Trigonal BaCa2Mg2In2 from first principles

The starting structure is a calculated one from the Alexandria database (agm004553881).

Method
The geometry is from r2SCAN (our DFT code, 500 eV cutoff) under symmetry constraints. Single-point runs followed with the hybrid HSE06 (our DFT code). Values from PBEsol (our DFT code) and the machine-learned potential MACE-MPA-0 follow a separate relaxation.

Computing times, on virtual CPUs of a shared AMD EPYC server
Method | k-points | One run
r2SCAN (our DFT code) | 8×8×8 | 84 s on 1 CPU
r2SCAN (VASP) | 8×8×8 | not given
PBEsol (our DFT code) | 8×8×8 | 54 s on 1 CPU
MS-B86bl (VASP) | 8×8×8 | not given
r2SCAN+D4 (our DFT code) | 8×8×8 | 42 s on 1 CPU
HSE06 (our DFT code) | 8×8×8 | 39 s on 16 CPUs
MACE-MPA-0 | n/a | under 1 s on 1 CPU
One run is the wall time to compute the 7-atom cell from scratch, at fixed geometry with those k-points, plus any analysis of its bands, orbitals and charges, which differs between methods.

HSE06 tends to make a metal's bands too wide and its moments too large, so a GGA is often nearer to measurement. The density of states is a broadened average over interpolated bands, and can be 20% or more from the value at the Fermi level itself.

Structure
The crystal is trigonal (R-3m). Its primitive cell in JSON:
{"lattice_angstrom": [[-5.1382, 0.0, 0.0], [2.5691, -4.4498, 0.0], [2.5691, 1.4833, 10.1509]], "species": ["Mg", "Mg", "Ca", "Ca", "In", "In", "Ba"], "fractional": [[0.8315, 0.4158, 0.2473], [0.1685, 0.5842, 0.7527], [0.2651, 0.1326, 0.3977], [0.7349, 0.8674, 0.6023], [0.4955, 0.2478, 0.7433], [0.5045, 0.7522, 0.2567], [0.0, 0.0, 0.0]]}

Stability
At 0 K, PBEsol finds no imaginary vibration at the zone centre.

Properties
Property | Method and value
Formation energy (eV/atom) | r2SCAN gives −0.383, PBEsol gives −0.308, MACE-MPA-0 gives −0.290
Volume per atom (Å³) | r2SCAN gives 33.16, PBEsol gives 31.79, MACE-MPA-0 gives 32.76
Bulk modulus (GPa) | PBEsol gives 28, MACE-MPA-0 gives 25
Density of states at E_F (states/eV per atom) | r2SCAN gives 0.36, HSE06 gives 0.26, PBEsol gives 0.58
Shear modulus (GPa) | PBEsol gives 21, MACE-MPA-0 gives 17
Debye temperature from elasticity (K) | PBEsol gives 246, MACE-MPA-0 gives 227

It has no band gap in r2SCAN. It has none in HSE06 either.